Relaxed structures: Pb3CdTe4

One point defect at a time was put into Pb3CdTe4: Cd-on-Te antisite (next to 3 Cd and 3 Pb); O interstitial. The perfect cell has 32 atoms. Its lattice was held, and the atoms relaxed.

Pb3CdTe4 (R-3m), relaxed in r2SCAN:
{"group": "R-3m", "cell": {"a": 4.54, "c": 44.448}, "sites": [["Cd", "3a", 0, 0, 0], ["Pb", "3b", 0, 0, 0.5], ["Pb", "6c", 0, 0, 0.2528], ["Te", "6c", 0, 0, 0.1236], ["Te", "6c", 0, 0, 0.3701]]}

A neutral Cd-on-Te antisite (next to 3 Cd and 3 Pb) in Pb3CdTe4 (R-3m), 32-atom cell, relaxed in r2SCAN:
{"group": "R3m", "cell": {"a": 9.08, "c": 44.448}, "sites": [["Cd", "3a", 0, 0, 0.1367], ["Cd", "3a", 0, 0, 0.4997], ["Cd", "9b", 0.01, 0.505, 0.4983], ["Pb", "3a", 0, 0, 0.2469], ["Pb", "3a", 0, 0, 0.7518], ["Pb", "3a", 0, 0, 0.9997], ["Pb", "9b", 0.0009, 0.5004, 0.2458], ["Pb", "9b", 0.0064, 0.5032, 0.7536], ["Pb", "9b", 0.1667, 0.3335, 0.3324], ["Te", "3a", 0, 0, 0.3826], ["Te", "3a", 0, 0, 0.6254], ["Te", "3a", 0, 0, 0.8705], ["Te", "9b", 0.0007, 0.5004, 0.1294], ["Te", "9b", 0.1668, 0.3336, 0.7095], ["Te", "9b", 0.167, 0.334, 0.2031], ["Te", "9b", 0.1673, 0.3346, 0.9567]]}

A neutral Cd-on-Te antisite (next to 3 Cd and 3 Pb) in Pb3CdTe4 (R-3m), 32-atom cell, relaxed in PBEsol:
{"group": "R3m", "cell": {"a": 8.962, "c": 43.718}, "sites": [["Cd", "3a", 0, 0, 0.0011], ["Cd", "3a", 0, 0, 0.3628], ["Cd", "9b", 0.1731, 0.3462, 0.3341], ["Pb", "3a", 0, 0, 0.2539], ["Pb", "3a", 0, 0, 0.5007], ["Pb", "3a", 0, 0, 0.7483], ["Pb", "9b", 0.1687, 0.3374, 0.8335], ["Pb", "9b", 0.1689, 0.3377, 0.587], ["Pb", "9b", 0.1727, 0.3454, 0.0792], ["Te", "3a", 0, 0, 0.1176], ["Te", "3a", 0, 0, 0.6293], ["Te", "3a", 0, 0, 0.8746], ["Te", "9b", 0.0001, 0.5001, 0.6313], ["Te", "9b", 0.0009, 0.5004, 0.1241], ["Te", "9b", 0.0016, 0.5008, 0.8772], ["Te", "9b", 0.1669, 0.3338, 0.7042]]}
